Relaxed structures: TiMoCo4

In TiMoCo4, every Co atom was replaced by Ni, Cu, Ir or Pt. Each began in the structure of TiMoCo4, and the atoms and the lattice relaxed within its symmetry.

TiMoCu4 (F-43m), held on the lattice of TiMoCo4, spin-polarized, relaxed in PBEsol (VASP):
{"group": "F-43m", "cell": {"a": 6.533}, "sites": [["Cu", "16e", 0.1251, 0.1251, 0.6251], ["Mo", "4a", 0, 0, 0], ["Ti", "4c", 0.25, 0.25, 0.25]]}
